Relaxed structures: Cu

Hydrostatic pressure was applied to Cu. The atoms and the lattice relaxed at each pressure.

Cu (Fm-3m), relaxed in r2SCAN+D3(BJ) (GPAW):
{"group": "Fm-3m", "cell": {"a": 3.562}, "sites": [["Cu", "4a", 0, 0, 0]]}

Cu (Fm-3m), at 4 GPa, relaxed in PBEsol (VASP):
{"group": "Fm-3m", "cell": {"a": 3.54}, "sites": [["Cu", "4a", 0, 0, 0]]}

Cu (Fm-3m), at 4 GPa, relaxed in PBE+D3(BJ) (Quantum ESPRESSO):
{"group": "Fm-3m", "cell": {"a": 3.531}, "sites": [["Cu", "4a", 0, 0, 0]]}

Cu (Fm-3m), at 4 GPa, relaxed in r2SCAN+D3(BJ) (GPAW):
{"group": "Fm-3m", "cell": {"a": 3.537}, "sites": [["Cu", "4a", 0, 0, 0]]}

Cu (Fm-3m), at 8 GPa, relaxed in PBE+D3(BJ) (Quantum ESPRESSO):
{"group": "Fm-3m", "cell": {"a": 3.508}, "sites": [["Cu", "4a", 0, 0, 0]]}

Cu (Fm-3m), at 8 GPa, relaxed in r2SCAN+D3(BJ) (GPAW):
{"group": "Fm-3m", "cell": {"a": 3.514}, "sites": [["Cu", "4a", 0, 0, 0]]}

Cu (Fm-3m), at 16 GPa, relaxed in PBEsol (VASP):
{"group": "Fm-3m", "cell": {"a": 3.474}, "sites": [["Cu", "4a", 0, 0, 0]]}

Cu (Fm-3m), at 16 GPa, relaxed in PBE+D3(BJ) (Quantum ESPRESSO):
{"group": "Fm-3m", "cell": {"a": 3.469}, "sites": [["Cu", "4a", 0, 0, 0]]}

Cu (Fm-3m), at 16 GPa, relaxed in r2SCAN+D3(BJ) (GPAW):
{"group": "Fm-3m", "cell": {"a": 3.474}, "sites": [["Cu", "4a", 0, 0, 0]]}
